Relaxed structures: Hf4S2Se5Te

In Hf4S2Se5Te, every Hf atom was replaced by Ti, Ge or Zr. Each began in the structure of Hf4S2Se5Te, and the atoms and the lattice relaxed within its symmetry.

Hf4S2Se5Te (P3m1), relaxed in BEEF-vdW (VASP):
{"group": "P3m1", "cell": {"a": 3.766, "c": 26.698}, "sites": [["Hf", "1a", 0, 0, 0.2518], ["Hf", "1a", 0, 0, 0.5053], ["Hf", "1a", 0, 0, 0.7454], ["Hf", "1a", 0, 0, 0.9929], ["S", "1b", "1/3", "2/3", 0.5563], ["S", "1c", "2/3", "1/3", 0.2005], ["Se", "1b", "1/3", "2/3", 0.3119], ["Se", "1b", "1/3", "2/3", 0.8048], ["Se", "1c", "2/3", "1/3", 0.445], ["Se", "1c", "2/3", "1/3", 0.6862], ["Se", "1c", "2/3", "1/3", 0.9354], ["Te", "1b", "1/3", "2/3", 0.0645]]}

Ti4S2Se5Te (P3m1), relaxed in rVV10 (our DFT code):
{"group": "P3m1", "cell": {"a": 3.567, "c": 24.455}, "sites": [["S", "1b", "1/3", "2/3", 0.5608], ["S", "1c", "2/3", "1/3", 0.1975], ["Se", "1b", "1/3", "2/3", 0.3174], ["Se", "1b", "1/3", "2/3", 0.8083], ["Se", "1c", "2/3", "1/3", 0.4411], ["Se", "1c", "2/3", "1/3", 0.6811], ["Se", "1c", "2/3", "1/3", 0.9305], ["Te", "1b", "1/3", "2/3", 0.0691], ["Ti", "1a", 0, 0, 0.2519], ["Ti", "1a", 0, 0, 0.5068], ["Ti", "1a", 0, 0, 0.7444], ["Ti", "1a", 0, 0, 0.9911]]}

Ti4S2Se5Te (P3m1), relaxed in BEEF-vdW (VASP):
{"group": "P3m1", "cell": {"a": 3.555, "c": 26.115}, "sites": [["S", "1b", "1/3", "2/3", 0.5577], ["S", "1c", "2/3", "1/3", 0.198], ["Se", "1b", "1/3", "2/3", 0.3097], ["Se", "1b", "1/3", "2/3", 0.8075], ["Se", "1c", "2/3", "1/3", 0.4462], ["Se", "1c", "2/3", "1/3", 0.6889], ["Se", "1c", "2/3", "1/3", 0.934], ["Te", "1b", "1/3", "2/3", 0.0633], ["Ti", "1a", 0, 0, 0.2484], ["Ti", "1a", 0, 0, 0.5076], ["Ti", "1a", 0, 0, 0.7481], ["Ti", "1a", 0, 0, 0.9906]]}

Ge4S2Se5Te (P3m1), relaxed in rVV10 (our DFT code):
{"group": "P3m1", "cell": {"a": 3.633, "c": 24.788}, "sites": [["Ge", "1a", 0, 0, 0.257], ["Ge", "1a", 0, 0, 0.5052], ["Ge", "1a", 0, 0, 0.7415], ["Ge", "1a", 0, 0, 0.9836], ["S", "1b", "1/3", "2/3", 0.5615], ["S", "1c", "2/3", "1/3", 0.1998], ["Se", "1b", "1/3", "2/3", 0.3188], ["Se", "1b", "1/3", "2/3", 0.8051], ["Se", "1c", "2/3", "1/3", 0.4431], ["Se", "1c", "2/3", "1/3", 0.6791], ["Se", "1c", "2/3", "1/3", 0.9238], ["Te", "1b", "1/3", "2/3", 0.0814]]}

Ge4S2Se5Te (P3m1), relaxed in BEEF-vdW (VASP):
{"group": "P3m1", "cell": {"a": 3.615, "c": 26.482}, "sites": [["Ge", "1a", 0, 0, 0.2504], ["Ge", "1a", 0, 0, 0.5037], ["Ge", "1a", 0, 0, 0.747], ["Ge", "1a", 0, 0, 0.9904], ["S", "1b", "1/3", "2/3", 0.5555], ["S", "1c", "2/3", "1/3", 0.1981], ["Se", "1b", "1/3", "2/3", 0.3075], ["Se", "1b", "1/3", "2/3", 0.8052], ["Se", "1c", "2/3", "1/3", 0.4464], ["Se", "1c", "2/3", "1/3", 0.6895], ["Se", "1c", "2/3", "1/3", 0.9344], ["Te", "1b", "1/3", "2/3", 0.072]]}

Zr4S2Se5Te (P3m1), relaxed in rVV10 (our DFT code):
{"group": "P3m1", "cell": {"a": 3.806, "c": 24.774}, "sites": [["S", "1b", "1/3", "2/3", 0.5606], ["S", "1c", "2/3", "1/3", 0.1966], ["Se", "1b", "1/3", "2/3", 0.3185], ["Se", "1b", "1/3", "2/3", 0.8096], ["Se", "1c", "2/3", "1/3", 0.439], ["Se", "1c", "2/3", "1/3", 0.68], ["Se", "1c", "2/3", "1/3", 0.9298], ["Te", "1b", "1/3", "2/3", 0.0712], ["Zr", "1a", 0, 0, 0.2526], ["Zr", "1a", 0, 0, 0.505], ["Zr", "1a", 0, 0, 0.7447], ["Zr", "1a", 0, 0, 0.9924]]}

Zr4S2Se5Te (P3m1), relaxed in BEEF-vdW (VASP):
{"group": "P3m1", "cell": {"a": 3.8, "c": 26.626}, "sites": [["S", "1b", "1/3", "2/3", 0.5564], ["S", "1c", "2/3", "1/3", 0.2], ["Se", "1b", "1/3", "2/3", 0.3125], ["Se", "1b", "1/3", "2/3", 0.8058], ["Se", "1c", "2/3", "1/3", 0.444], ["Se", "1c", "2/3", "1/3", 0.6861], ["Se", "1c", "2/3", "1/3", 0.9348], ["Te", "1b", "1/3", "2/3", 0.0655], ["Zr", "1a", 0, 0, 0.2515], ["Zr", "1a", 0, 0, 0.5051], ["Zr", "1a", 0, 0, 0.7459], ["Zr", "1a", 0, 0, 0.9926]]}

Ti4S2Se5Te (P3m1), held on the lattice of Hf4S2Se5Te, relaxed in r2SCAN+D3(BJ) (our DFT code):
{"group": "P3m1", "cell": {"a": 3.743, "c": 24.861}, "sites": [["S", "1b", "1/3", "2/3", 0.5551], ["S", "1c", "2/3", "1/3", 0.2039], ["Se", "1b", "1/3", "2/3", 0.3129], ["Se", "1b", "1/3", "2/3", 0.8033], ["Se", "1c", "2/3", "1/3", 0.4463], ["Se", "1c", "2/3", "1/3", 0.687], ["Se", "1c", "2/3", "1/3", 0.9355], ["Te", "1b", "1/3", "2/3", 0.0622], ["Ti", "1a", 0, 0, 0.2528], ["Ti", "1a", 0, 0, 0.5065], ["Ti", "1a", 0, 0, 0.7449], ["Ti", "1a", 0, 0, 0.9897]]}

Ti4S2Se5Te (P3m1), held on the lattice of Hf4S2Se5Te, relaxed in rVV10 (our DFT code):
{"group": "P3m1", "cell": {"a": 3.78, "c": 24.843}, "sites": [["S", "1b", "1/3", "2/3", 0.5551], ["S", "1c", "2/3", "1/3", 0.203], ["Se", "1b", "1/3", "2/3", 0.3142], ["Se", "1b", "1/3", "2/3", 0.8045], ["Se", "1c", "2/3", "1/3", 0.4441], ["Se", "1c", "2/3", "1/3", 0.6855], ["Se", "1c", "2/3", "1/3", 0.9352], ["Te", "1b", "1/3", "2/3", 0.0648], ["Ti", "1a", 0, 0, 0.2522], ["Ti", "1a", 0, 0, 0.5063], ["Ti", "1a", 0, 0, 0.7447], ["Ti", "1a", 0, 0, 0.9905]]}

Ti4S2Se5Te (P3m1), held on the lattice of Hf4S2Se5Te, relaxed in BEEF-vdW (VASP):
{"group": "P3m1", "cell": {"a": 3.766, "c": 26.705}, "sites": [["S", "1b", "1/3", "2/3", 0.5532], ["S", "1c", "2/3", "1/3", 0.2055], ["Se", "1b", "1/3", "2/3", 0.3081], ["Se", "1b", "1/3", "2/3", 0.8], ["Se", "1c", "2/3", "1/3", 0.4508], ["Se", "1c", "2/3", "1/3", 0.6902], ["Se", "1c", "2/3", "1/3", 0.9393], ["Te", "1b", "1/3", "2/3", 0.0588], ["Ti", "1a", 0, 0, 0.2507], ["Ti", "1a", 0, 0, 0.5083], ["Ti", "1a", 0, 0, 0.7449], ["Ti", "1a", 0, 0, 0.9902]]}
